Crystal record: TaNbO4 (P-421m)

The starting structure is that of NbO2 (P4_2/mnm), with 1/2 of the Nb replaced by Ta in one ordered arrangement.

How was it computed?
PBEsol: plane-wave DFT (VASP), gave the structure
PET-OMat-S: machine-learned potential, relaxed for itself

Computing times, on virtual CPUs of a shared server
Method | k-points | One run
PBEsol (VASP) | 7×7×6 | not given
MS2 (GPAW) | 7×7×6 | 3.7 min on 8 CPUs
HSE06 (VASP) | 4×4×3 | not given
PET-OMat-S | n/a | under 1 s on 1 CPU
One run is the wall time to compute the 12-atom cell from scratch, at fixed geometry with those k-points, plus any analysis of its bands, orbitals and charges, which differs between methods.

A machine-learned potential finds that this structure, once disturbed, distorts and gains at least 16 meV per atom. The density of states is a broadened average over interpolated bands, and can be 20% or more from the value at the Fermi level itself.

Where are the atoms?
The crystal is tetragonal (P-421m). Its primitive cell in extended XYZ format, in Å:
12
Lattice="4.9266 0 0 0 4.9266 0 0 0 5.7705" pbc="T T T"
O 1.043 3.506 3.587
O 1.423 1.041 5.021
O 3.884 1.42 3.587
O 3.504 3.886 5.021
O 1.041 3.504 0.75
O 1.42 1.043 2.184
O 3.886 1.423 0.75
O 3.506 3.884 2.184
Nb 0 2.463 5.063
Nb 2.463 0 0.708
Ta 2.463 0 3.611
Ta 0 2.463 2.16

What does the calculation predict?
Method | Formation energy (eV/atom) | Volume per atom (Å³) | Bulk modulus (GPa) | Density of states within 0.4 eV of E_F (states/eV per atom)
PBEsol | −2.675 | 11.67 | n/a | 0.44
PET-OMat-S | n/a | 12.12 | 230 | n/a

It has no band gap in PBEsol, and the states at the Fermi level are mainly Nb d and Ta d. Local-orbital PBE in the program CP2K has no result, as its relaxation didn't settle in 14 steps.

What is known of its stability?
At 0 K, PET-OMat-S finds no imaginary vibration in a supercell of 48 atoms.